Crystal record: V3PN2 (Amm2)

V3PN2 was built from Ta3PN2 (Amm2; itself made from TaN by substitution) by replacing Ta by V.

We optimised the atoms and lattice with plane-wave PBE in Quantum ESPRESSO, keeping the symmetry. For comparison we relaxed it with the machine-learned potential PET-OMat-S.

Computing times, on virtual CPUs of a shared server
Method | k-points | One run
PBE (Quantum ESPRESSO) | 12×7×7 | 1.9 min on 8 CPUs
r2SCAN (VASP) | 12×7×7 | not given
PET-OMat-S | n/a | under 1 s on 1 CPU
One run is the wall time to compute the 6-atom cell from scratch, at fixed geometry with those k-points, plus any analysis of its bands, orbitals and charges, which differs between methods.

A machine-learned potential finds that this structure, once disturbed, distorts and gains at least 7 meV per atom. The density of states is a broadened average over interpolated bands, and can be 20% or more from the value at the Fermi level itself. The formation energy's elemental references include orthorhombic P.

Property | PBE | PET-OMat-S
Formation energy (eV/atom) | −0.781 | −0.763
Volume per atom (Å³) | 11.06 | 11.14
Bulk modulus (GPa) | n/a | 222
Density of states at E_F (states/eV per atom) | 0.57 | n/a

It has no band gap in PBE, and the states at the Fermi level are mainly V d.

At 0 K, PET-OMat-S finds no imaginary vibration at the zone centre.

The crystal is orthorhombic (Amm2). Its primitive cell in POSCAR format:
V3PN2
1.0
2.7211 0 0
0 4.6234 2.6372
0 -4.6234 2.6372
N P V
2 1 3
Direct
0 0.6222 0.0139
0 0.0139 0.6222
0 0.3648 0.3648
0 0.9278 0.9278
0.5 0.3392 0.7322
0.5 0.7322 0.3392